Computed properties of Cd4Mg3SeTe6 (R3m)

This crystal was modelled from Cd4Zn3SeTe6 (R3m; itself made from CdTe by substitution) by replacing Zn by Mg.

PBE: plane-wave DFT (Quantum ESPRESSO), gave the structure
PET-MAD-S 1.6: machine-learned potential, relaxed for itself

Computing times, on virtual CPUs of a shared server
Method | k-points | One run
PBE (Quantum ESPRESSO) | 6×6×6 | 3.9 min on 16 CPUs
PET-MAD-S 1.6 | n/a | under 1 s on 1 CPU
One run is the wall time to compute the 14-atom cell from scratch, at fixed geometry with those k-points, plus any analysis of its bands, orbitals and charges, which differs between methods.

Spin-orbit coupling is left out of the properties listed below, though the crystal holds Te.

Property | PBE | PET-MAD-S 1.6
Band gap (eV) | 0.70 | n/a
Formation energy (eV/atom) | −0.650 | −0.819
Volume per atom (Å³) | 34.59 | 33.62
Bulk modulus (GPa) | n/a | 38

In PBE the gap is direct; the valence edge is mainly Te p.

At 0 K, PET-MAD-S 1.6 finds no imaginary vibration in a supercell of 56 atoms.

data_Cd4Mg3SeTe6
_symmetry_space_group_name_H-M 'R3m'
_symmetry_Int_Tables_number 160
_cell_length_a 4.612
_cell_length_b 4.612
_cell_length_c 78.891
_cell_angle_alpha 90
_cell_angle_beta 90
_cell_angle_gamma 120
loop_
_atom_site_label
_atom_site_fract_x
_atom_site_fract_y
_atom_site_fract_z
Mg1 0 0 0.0012
Mg2 0 0 0.5713
Mg3 0 0 0.7153
Se1 0 0 0.1063
Cd1 0 0 0.2859
Cd2 0 0 0.856
Cd3 0 0 0.1404
Cd4 0 0 0.43
Te1 0 0 0.9655
Te2 0 0 0.2496
Te3 0 0 0.5356
Te4 0 0 0.8198
Te5 0 0 0.3936
Te6 0 0 0.6796

Mg has 4 Te at 2.81 to 2.82 Å.